Relaxed structures: CuBi2MnO6

In CuBi2MnO6, every Mn atom was replaced by V, Cr or Re. Each began in the structure of CuBi2MnO6, and the atoms and the lattice relaxed within its symmetry.

CuBi2MnO6 (C2/m), spin-polarized, not the ground state, relaxed in PBEsol (our DFT code) (doubtful: two programs disagree under PBEsol):
{"group": "C2/m", "cell": {"a": 9.844, "b": 5.244, "c": 5.095, "beta": 114.85}, "sites": [["Bi", "4i", 0.2438, 0, 0.723], ["Cu", "2a", 0, 0, 0], ["Mn", "2d", 0, 0.5, 0.5], ["O", "4i", 0.1936, 0.5, 0.7911], ["O", "8j", 0.071, 0.2521, 0.3086]]}

CuBi2MnO6 (C2/m), spin-polarized, not the ground state, relaxed in BEEF-vdW (VASP):
{"group": "C2/m", "cell": {"a": 10.1, "b": 5.367, "c": 5.188, "beta": 114.86}, "sites": [["Bi", "4i", 0.2471, 0, 0.7252], ["Cu", "2a", 0, 0, 0], ["Mn", "2d", 0, 0.5, 0.5], ["O", "4i", 0.1903, 0.5, 0.7957], ["O", "8j", 0.0735, 0.253, 0.3114]]}

CuBi2MnO6 (C2/m), spin-polarized, not the ground state, relaxed in HSE06 (our DFT code):
{"group": "C2/m", "cell": {"a": 9.941, "b": 5.284, "c": 5.037, "beta": 113.3}, "sites": [["Bi", "4i", 0.2489, 0.5, 0.2702], ["Cu", "2a", 0, 0, 0], ["Mn", "2d", 0, 0.5, 0.5], ["O", "4i", 0.1873, 0.5, 0.7945], ["O", "8j", 0.0731, 0.2555, 0.3065]]}

CuBi2MnO6 (C2/m), spin-polarized, not the ground state, relaxed in HISS (our DFT code):
{"group": "C2/m", "cell": {"a": 9.939, "b": 5.269, "c": 4.953, "beta": 111.74}, "sites": [["Bi", "4i", 0.2465, 0.5, 0.2656], ["Cu", "2a", 0, 0, 0], ["Mn", "2d", 0, 0.5, 0.5], ["O", "4i", 0.1828, 0.5, 0.7931], ["O", "8j", 0.0744, 0.2571, 0.3033]]}

CuBi2VO6 (C2/m), relaxed in PBEsol (our DFT code):
{"group": "C2/m", "cell": {"a": 9.736, "b": 5.332, "c": 5.088, "beta": 112.24}, "sites": [["Bi", "4i", 0.2402, 0, 0.7229], ["Cu", "2a", 0, 0, 0], ["O", "4i", 0.1836, 0.5, 0.8017], ["O", "8j", 0.0779, 0.2544, 0.3187], ["V", "2d", 0, 0.5, 0.5]]}

CuBi2VO6 (C2/m), relaxed in HSE06 (our DFT code) (doubtful: a missing or small moment may come from starting with too little spin, or none):
{"group": "C2/m", "cell": {"a": 9.688, "b": 5.417, "c": 5.126, "beta": 110.81}, "sites": [["Bi", "4i", 0.2368, 0, 0.7178], ["Cu", "2a", 0, 0, 0], ["O", "4i", 0.1664, 0.5, 0.803], ["O", "8j", 0.0893, 0.2584, 0.3355], ["V", "2d", 0, 0.5, 0.5]]}

CuBi2VO6 (C2/m), relaxed in HISS (our DFT code) (doubtful: a missing or small moment may come from starting with too little spin, or none):
{"group": "C2/m", "cell": {"a": 9.629, "b": 5.402, "c": 5.083, "beta": 110.04}, "sites": [["Bi", "4i", 0.2361, 0, 0.719], ["Cu", "2a", 0, 0, 0], ["O", "4i", 0.1628, 0.5, 0.8024], ["O", "8j", 0.0919, 0.2599, 0.3375], ["V", "2d", 0, 0.5, 0.5]]}

CuBi2CrO6 (C2/m), spin-polarized, relaxed in PBEsol (our DFT code) (doubtful):
{"group": "C2/m", "cell": {"a": 9.856, "b": 5.264, "c": 5.108, "beta": 115.0}, "sites": [["Bi", "4i", 0.2457, 0, 0.7237], ["Cr", "2d", 0, 0.5, 0.5], ["Cu", "2a", 0, 0, 0], ["O", "4i", 0.194, 0.5, 0.7985], ["O", "8j", 0.0719, 0.2535, 0.3128]]}

CuBi2CrO6 (C2/m), spin-polarized, relaxed in HSE06 (our DFT code):
{"group": "C2/m", "cell": {"a": 9.773, "b": 5.33, "c": 5.309, "beta": 119.28}, "sites": [["Bi", "4i", 0.2473, 0, 0.7181], ["Cr", "2d", 0, 0.5, 0.5], ["Cu", "2a", 0, 0, 0], ["O", "4i", 0.1998, 0.5, 0.8002], ["O", "8j", 0.071, 0.2516, 0.3113]]}

CuBi2CrO6 (C2/m), spin-polarized, relaxed in HISS (our DFT code):
{"group": "C2/m", "cell": {"a": 9.682, "b": 5.312, "c": 5.301, "beta": 119.5}, "sites": [["Bi", "4i", 0.2476, 0, 0.7183], ["Cr", "2d", 0, 0.5, 0.5], ["Cu", "2a", 0, 0, 0], ["O", "4i", 0.2013, 0.5, 0.7996], ["O", "8j", 0.0703, 0.2526, 0.3106]]}

CuBi2ReO6 (C2/m), unstable to distortion according to a learned potential, relaxed in PBEsol (our DFT code) (doubtful: two programs disagree under PBEsol):
{"group": "C2/m", "cell": {"a": 10.012, "b": 5.363, "c": 5.133, "beta": 109.45}, "sites": [["Bi", "4i", 0.2151, 0, 0.7075], ["Cu", "2a", 0, 0, 0], ["O", "4i", 0.156, 0.5, 0.811], ["O", "8j", 0.1035, 0.2592, 0.3264], ["Re", "2d", 0, 0.5, 0.5]]}

CuBi2ReO6 (C2/m), unstable to distortion according to a learned potential, relaxed in BEEF-vdW (VASP):
{"group": "C2/m", "cell": {"a": 10.325, "b": 5.505, "c": 5.379, "beta": 111.66}, "sites": [["Bi", "4i", 0.2214, 0, 0.6978], ["Cu", "2a", 0, 0, 0], ["O", "4i", 0.1545, 0.5, 0.8096], ["O", "8j", 0.1046, 0.2602, 0.3342], ["Re", "2d", 0, 0.5, 0.5]]}

CuBi2ReO6 (C2/m), unstable to distortion according to a learned potential, relaxed in HSE06 (our DFT code):
{"group": "C2/m", "cell": {"a": 10.173, "b": 5.425, "c": 5.297, "beta": 111.0}, "sites": [["Bi", "4i", 0.2216, 0, 0.6944], ["Cu", "2a", 0, 0, 0], ["O", "4i", 0.1488, 0.5, 0.809], ["O", "8j", 0.1088, 0.262, 0.3399], ["Re", "2d", 0, 0.5, 0.5]]}

CuBi2ReO6 (C2/m), unstable to distortion according to a learned potential, relaxed in HISS (our DFT code):
{"group": "C2/m", "cell": {"a": 10.126, "b": 5.412, "c": 5.253, "beta": 110.55}, "sites": [["Bi", "4i", 0.2238, 0, 0.6974], ["Cu", "2a", 0, 0, 0], ["O", "4i", 0.1474, 0.5, 0.8096], ["O", "8j", 0.1103, 0.2623, 0.3411], ["Re", "2d", 0, 0.5, 0.5]]}

CuBi2VO6 (C2/m), held on the lattice of CuBi2MnO6, spin-polarized, relaxed in PBEsol (our DFT code) (doubtful):
{"group": "C2/m", "cell": {"a": 9.843, "b": 5.245, "c": 5.097, "beta": 114.92}, "sites": [["Bi", "4i", 0.2448, 0, 0.7232], ["Cu", "2a", 0, 0, 0], ["O", "4i", 0.1949, 0.5, 0.8035], ["O", "8j", 0.0712, 0.2538, 0.3159], ["V", "2d", 0, 0.5, 0.5]]}

CuBi2VO6 (C2/m), held on the lattice of CuBi2MnO6, spin-polarized, relaxed in r2SCAN (our DFT code, second run) (doubtful: a control may not isolate what it is meant to, or may not be quite as described):
{"group": "C2/m", "cell": {"a": 9.896, "b": 5.284, "c": 5.086, "beta": 114.28}, "sites": [["Bi", "4i", 0.2407, 0, 0.7182], ["Cu", "2a", 0, 0, 0], ["O", "4i", 0.1821, 0.5, 0.7934], ["O", "8j", 0.0819, 0.2509, 0.3038], ["V", "2d", 0, 0.5, 0.5]]}

CuBi2VO6 (C2/m), held on the lattice of CuBi2MnO6, spin-polarized, relaxed in HSE06 (our DFT code) (doubtful: a control may not isolate what it is meant to, or may not be quite as described):
{"group": "C2/m", "cell": {"a": 9.942, "b": 5.284, "c": 5.036, "beta": 113.28}, "sites": [["Bi", "4i", 0.2434, 0, 0.7193], ["Cu", "2a", 0, 0, 0], ["O", "4i", 0.1769, 0.5, 0.7931], ["O", "8j", 0.0839, 0.2513, 0.3043], ["V", "2d", 0, 0.5, 0.5]]}

CuBi2VO6 (C2/m), held on the lattice of CuBi2MnO6, spin-polarized, relaxed in HISS (our DFT code) (doubtful: a control may not isolate what it is meant to, or may not be quite as described):
{"group": "C2/m", "cell": {"a": 9.936, "b": 5.268, "c": 4.957, "beta": 111.8}, "sites": [["Bi", "4i", 0.2457, 0, 0.7251], ["Cu", "2a", 0, 0, 0], ["O", "4i", 0.1732, 0.5, 0.7924], ["O", "8j", 0.0852, 0.2525, 0.3014], ["V", "2d", 0, 0.5, 0.5]]}
